Relaxed structures: Y6AsBi3Sb2

A uniaxial stress strained Y6AsBi3Sb2 along [100]. Positive strain is tensile. Indices refer to the conventional cell of the ordered crystal (C2). The atoms and the rest of the lattice relaxed, so that the only stress is the imposed one.

Y6AsBi3Sb2 (C2), -1.5% uniaxial strain along [100], relaxed in r2SCAN (VASP):
{"group": "C2", "cell": {"a": 7.489, "b": 13.19, "c": 7.633, "beta": 109.4}, "sites": [["As", "2b", 0, 0.5003, 0.5], ["Bi", "2a", 0, 0.001, 0], ["Bi", "2a", 0, 0.6704, 0], ["Bi", "2b", 0, 0.1652, 0.5], ["Sb", "2a", 0, 0.329, 0], ["Sb", "2b", 0, 0.834, 0.5], ["Y", "4c", 0.2373, 0.497, 0.2552], ["Y", "4c", 0.24, 0.6627, 0.7409], ["Y", "4c", 0.2403, 0.3404, 0.7413]]}

Y6AsBi3Sb2 (C2), -1.5% uniaxial strain along [100], relaxed in PBEsol (GPAW):
{"group": "C2", "cell": {"a": 7.383, "b": 12.995, "c": 7.531, "beta": 109.5}, "sites": [["As", "2b", 0, 0.5006, 0.5], ["Bi", "2a", 0, 0.0014, 0], ["Bi", "2a", 0, 0.6715, 0], ["Bi", "2b", 0, 0.1644, 0.5], ["Sb", "2a", 0, 0.3276, 0], ["Sb", "2b", 0, 0.8346, 0.5], ["Y", "4c", 0.2359, 0.4963, 0.2543], ["Y", "4c", 0.2387, 0.6629, 0.7395], ["Y", "4c", 0.2393, 0.3408, 0.74]]}

Y6AsBi3Sb2 (C2), +1.5% uniaxial strain along [100], relaxed in r2SCAN (VASP):
{"group": "C2", "cell": {"a": 7.717, "b": 13.106, "c": 7.561, "beta": 109.53}, "sites": [["As", "2b", 0, 0.5003, 0.5], ["Bi", "2a", 0, 0.001, 0], ["Bi", "2a", 0, 0.6706, 0], ["Bi", "2b", 0, 0.1649, 0.5], ["Sb", "2a", 0, 0.3288, 0], ["Sb", "2b", 0, 0.8343, 0.5], ["Y", "4c", 0.2368, 0.497, 0.2547], ["Y", "4c", 0.2394, 0.6627, 0.7408], ["Y", "4c", 0.2396, 0.3403, 0.7412]]}

Y6AsBi3Sb2 (C2), +1.5% uniaxial strain along [100], relaxed in PBEsol (GPAW):
{"group": "C2", "cell": {"a": 7.607, "b": 12.903, "c": 7.437, "beta": 109.44}, "sites": [["As", "2b", 0, 0.5006, 0.5], ["Bi", "2a", 0, 0.0015, 0], ["Bi", "2a", 0, 0.6718, 0], ["Bi", "2b", 0, 0.1639, 0.5], ["Sb", "2a", 0, 0.3272, 0], ["Sb", "2b", 0, 0.835, 0.5], ["Y", "4c", 0.2352, 0.4963, 0.2537], ["Y", "4c", 0.2382, 0.663, 0.7392], ["Y", "4c", 0.2387, 0.3407, 0.74]]}

Y6AsBi3Sb2 (C2), +3% uniaxial strain along [100], relaxed in r2SCAN (VASP):
{"group": "C2", "cell": {"a": 7.832, "b": 13.071, "c": 7.529, "beta": 109.7}, "sites": [["As", "2b", 0, 0.5003, 0.5], ["Bi", "2a", 0, 0.001, 0], ["Bi", "2a", 0, 0.6708, 0], ["Bi", "2b", 0, 0.1647, 0.5], ["Sb", "2a", 0, 0.3287, 0], ["Sb", "2b", 0, 0.8345, 0.5], ["Y", "4c", 0.2365, 0.4969, 0.2545], ["Y", "4c", 0.239, 0.6627, 0.7407], ["Y", "4c", 0.2392, 0.3404, 0.7412]]}

Y6AsBi3Sb2 (C2), +3% uniaxial strain along [100], relaxed in PBEsol (GPAW):
{"group": "C2", "cell": {"a": 7.72, "b": 12.865, "c": 7.394, "beta": 109.51}, "sites": [["As", "2b", 0, 0.5006, 0.5], ["Bi", "2a", 0, 0.0015, 0], ["Bi", "2a", 0, 0.672, 0], ["Bi", "2b", 0, 0.1637, 0.5], ["Sb", "2a", 0, 0.3271, 0], ["Sb", "2b", 0, 0.8352, 0.5], ["Y", "4c", 0.2347, 0.4963, 0.2535], ["Y", "4c", 0.2378, 0.663, 0.7391], ["Y", "4c", 0.2383, 0.3407, 0.74]]}

Y6AsBi3Sb2 (C2), +3% uniaxial strain along [100], other dimensions held, relaxed in r2SCAN (VASP):
{"group": "C2", "cell": {"a": 7.832, "b": 13.146, "c": 7.621, "beta": 109.98}, "sites": [["As", "2b", 0, 0.5003, 0.5], ["Bi", "2a", 0, 0.001, 0], ["Bi", "2a", 0, 0.6705, 0], ["Bi", "2b", 0, 0.1649, 0.5], ["Sb", "2a", 0, 0.329, 0], ["Sb", "2b", 0, 0.8343, 0.5], ["Y", "4c", 0.2368, 0.4969, 0.2549], ["Y", "4c", 0.2392, 0.6627, 0.7409], ["Y", "4c", 0.2394, 0.3404, 0.7414]]}

Y6AsBi3Sb2 (C2), +3% uniaxial strain along [100], other dimensions held, relaxed in PBEsol (GPAW):
{"group": "C2", "cell": {"a": 7.72, "b": 12.946, "c": 7.509, "beta": 109.97}, "sites": [["As", "2b", 0, 0.5006, 0.5], ["Bi", "2a", 0, 0.0014, 0], ["Bi", "2a", 0, 0.6716, 0], ["Bi", "2b", 0, 0.164, 0.5], ["Sb", "2a", 0, 0.3275, 0], ["Sb", "2b", 0, 0.8349, 0.5], ["Y", "4c", 0.2351, 0.4962, 0.2541], ["Y", "4c", 0.2381, 0.663, 0.7395], ["Y", "4c", 0.2386, 0.3408, 0.7402]]}
